Relaxed structures: Zn2Al5

Biaxial strain was applied to Zn2Al5 in the (001) plane. Positive strain is tensile. Indices refer to the conventional cell of the ordered crystal (C2/m). On the cubic axes of the simpler crystal in which Al and Zn aren't told apart, (001) is of the type {311}. The atoms and the rest of the lattice relaxed, so that the only stress is the imposed one.

Zn2Al5 (C2/m), relaxed in r2SCAN:
{"group": "C2/m", "cell": {"a": 9.316, "b": 2.843, "c": 8.292, "beta": 95.56}, "sites": [["Al", "2b", 0, 0.5, 0], ["Al", "4i", 0.0723, 0, 0.2847], ["Al", "4i", 0.1429, 0.5, 0.5734], ["Zn", "4i", 0.2149, 0, 0.8594]]}

Zn2Al5 (C2/m), -3% biaxial strain in the (001) plane, relaxed in r2SCAN:
{"group": "C2/m", "cell": {"a": 9.039, "b": 2.759, "c": 8.677, "beta": 95.68}, "sites": [["Al", "2b", 0, 0.5, 0], ["Al", "4i", 0.0726, 0, 0.2817], ["Al", "4i", 0.1421, 0.5, 0.5717], ["Zn", "4i", 0.2136, 0, 0.8591]]}

Zn2Al5 (C2/m), -3% biaxial strain in the (001) plane, relaxed in PBE:
{"group": "C2/m", "cell": {"a": 9.165, "b": 2.796, "c": 8.814, "beta": 95.81}, "sites": [["Al", "2b", 0, 0.5, 0], ["Al", "4i", 0.0725, 0, 0.2815], ["Al", "4i", 0.1423, 0.5, 0.5719], ["Zn", "4i", 0.2137, 0, 0.8592]]}

Zn2Al5 (C2/m), -1.5% biaxial strain in the (001) plane, relaxed in r2SCAN:
{"group": "C2/m", "cell": {"a": 9.179, "b": 2.801, "c": 8.409, "beta": 94.19}, "sites": [["Al", "2b", 0, 0.5, 0], ["Al", "4i", 0.0735, 0, 0.2834], ["Al", "4i", 0.1424, 0.5, 0.5727], ["Zn", "4i", 0.2141, 0, 0.8591]]}

Zn2Al5 (C2/m), -1.5% biaxial strain in the (001) plane, relaxed in PBE:
{"group": "C2/m", "cell": {"a": 9.307, "b": 2.839, "c": 8.494, "beta": 93.99}, "sites": [["Al", "2b", 0, 0.5, 0], ["Al", "4i", 0.0732, 0, 0.2837], ["Al", "4i", 0.1426, 0.5, 0.5726], ["Zn", "4i", 0.2143, 0, 0.8589]]}

Zn2Al5 (C2/m), +1.5% biaxial strain in the (001) plane, relaxed in r2SCAN:
{"group": "C2/m", "cell": {"a": 9.458, "b": 2.887, "c": 8.207, "beta": 95.9}, "sites": [["Al", "2b", 0, 0.5, 0], ["Al", "4i", 0.0719, 0, 0.2858], ["Al", "4i", 0.1431, 0.5, 0.5746], ["Zn", "4i", 0.2152, 0, 0.8598]]}

Zn2Al5 (C2/m), +1.5% biaxial strain in the (001) plane, relaxed in PBE:
{"group": "C2/m", "cell": {"a": 9.59, "b": 2.925, "c": 8.287, "beta": 96.16}, "sites": [["Al", "2b", 0, 0.5, 0], ["Al", "4i", 0.0712, 0, 0.2862], ["Al", "4i", 0.1433, 0.5, 0.5745], ["Zn", "4i", 0.2155, 0, 0.8595]]}

Zn2Al5 (C2/m), +3% biaxial strain in the (001) plane, relaxed in r2SCAN:
{"group": "C2/m", "cell": {"a": 9.597, "b": 2.929, "c": 8.148, "beta": 96.57}, "sites": [["Al", "2b", 0, 0.5, 0], ["Al", "4i", 0.0713, 0, 0.2864], ["Al", "4i", 0.1436, 0.5, 0.5756], ["Zn", "4i", 0.2158, 0, 0.8604]]}

Zn2Al5 (C2/m), +3% biaxial strain in the (001) plane, relaxed in PBE:
{"group": "C2/m", "cell": {"a": 9.732, "b": 2.968, "c": 8.233, "beta": 97.22}, "sites": [["Al", "2b", 0, 0.5, 0], ["Al", "4i", 0.0702, 0, 0.2867], ["Al", "4i", 0.1437, 0.5, 0.5751], ["Zn", "4i", 0.2161, 0, 0.8598]]}

Zn2Al5 (C2/m), +3% biaxial strain in the (001) plane, other dimensions held, relaxed in r2SCAN:
{"group": "C2/m", "cell": {"a": 9.598, "b": 2.929, "c": 8.293, "beta": 95.81}, "sites": [["Al", "2b", 0, 0.5, 0], ["Al", "4i", 0.0716, 0, 0.2862], ["Al", "4i", 0.1432, 0.5, 0.5748], ["Zn", "4i", 0.2155, 0, 0.8599]]}

Zn2Al5 (C2/m), +3% biaxial strain in the (001) plane, other dimensions held, relaxed in PBE:
{"group": "C2/m", "cell": {"a": 9.732, "b": 2.968, "c": 8.376, "beta": 95.87}, "sites": [["Al", "2b", 0, 0.5, 0], ["Al", "4i", 0.0711, 0, 0.2865], ["Al", "4i", 0.1433, 0.5, 0.5745], ["Zn", "4i", 0.2157, 0, 0.8594]]}
